Relaxed structures: HfB2

Biaxial strain was applied to HfB2 in the (0001) plane. Positive strain is tensile. The atoms and the rest of the lattice relaxed, so that the only stress is the imposed one.

HfB2 (P6/mmm), +0.8% biaxial strain in the (0001) plane, relaxed in PBEsol (VASP):
{"group": "P6/mmm", "cell": {"a": 3.151, "c": 3.434}, "sites": [["B", "2d", "1/3", "2/3", 0.5], ["Hf", "1a", 0, 0, 0]]}

HfB2 (P6/mmm), +0.8% biaxial strain in the (0001) plane, relaxed in PW91 (GPAW):
{"group": "P6/mmm", "cell": {"a": 3.169, "c": 3.482}, "sites": [["B", "2d", "1/3", "2/3", 0.5], ["Hf", "1a", 0, 0, 0]]}

HfB2 (P6/mmm), +0.8% biaxial strain in the (0001) plane, relaxed in LDA (SIESTA):
{"group": "P6/mmm", "cell": {"a": 3.131, "c": 3.4}, "sites": [["B", "2d", "1/3", "2/3", 0.5], ["Hf", "1a", 0, 0, 0]]}

HfB2 (P6/mmm), +1.6% biaxial strain in the (0001) plane, relaxed in PBEsol (VASP):
{"group": "P6/mmm", "cell": {"a": 3.176, "c": 3.419}, "sites": [["B", "2d", "1/3", "2/3", 0.5], ["Hf", "1a", 0, 0, 0]]}

HfB2 (P6/mmm), +1.6% biaxial strain in the (0001) plane, relaxed in PW91 (GPAW):
{"group": "P6/mmm", "cell": {"a": 3.194, "c": 3.466}, "sites": [["B", "2d", "1/3", "2/3", 0.5], ["Hf", "1a", 0, 0, 0]]}

HfB2 (P6/mmm), +1.6% biaxial strain in the (0001) plane, relaxed in LDA (SIESTA):
{"group": "P6/mmm", "cell": {"a": 3.156, "c": 3.385}, "sites": [["B", "2d", "1/3", "2/3", 0.5], ["Hf", "1a", 0, 0, 0]]}

HfB2 (P6/mmm), +2.4% biaxial strain in the (0001) plane, relaxed in PBEsol (VASP):
{"group": "P6/mmm", "cell": {"a": 3.201, "c": 3.404}, "sites": [["B", "2d", "1/3", "2/3", 0.5], ["Hf", "1a", 0, 0, 0]]}

HfB2 (P6/mmm), +2.4% biaxial strain in the (0001) plane, relaxed in PW91 (GPAW):
{"group": "P6/mmm", "cell": {"a": 3.219, "c": 3.451}, "sites": [["B", "2d", "1/3", "2/3", 0.5], ["Hf", "1a", 0, 0, 0]]}

HfB2 (P6/mmm), +2.4% biaxial strain in the (0001) plane, relaxed in r2SCAN (VASP):
{"group": "P6/mmm", "cell": {"a": 3.209, "c": 3.434}, "sites": [["B", "2d", "1/3", "2/3", 0.5], ["Hf", "1a", 0, 0, 0]]}

HfB2 (P6/mmm), +2.4% biaxial strain in the (0001) plane, relaxed in LDA (SIESTA):
{"group": "P6/mmm", "cell": {"a": 3.181, "c": 3.37}, "sites": [["B", "2d", "1/3", "2/3", 0.5], ["Hf", "1a", 0, 0, 0]]}

HfB2 (P6/mmm), +2.4% biaxial strain in the (0001) plane, other dimensions held, relaxed in PBEsol (VASP):
{"group": "P6/mmm", "cell": {"a": 3.201, "c": 3.45}, "sites": [["B", "2d", "1/3", "2/3", 0.5], ["Hf", "1a", 0, 0, 0]]}

HfB2 (P6/mmm), +2.4% biaxial strain in the (0001) plane, other dimensions held, relaxed in PW91 (GPAW):
{"group": "P6/mmm", "cell": {"a": 3.219, "c": 3.497}, "sites": [["B", "2d", "1/3", "2/3", 0.5], ["Hf", "1a", 0, 0, 0]]}

HfB2 (P6/mmm), +2.4% biaxial strain in the (0001) plane, other dimensions held, relaxed in LDA (SIESTA):
{"group": "P6/mmm", "cell": {"a": 3.181, "c": 3.416}, "sites": [["B", "2d", "1/3", "2/3", 0.5], ["Hf", "1a", 0, 0, 0]]}
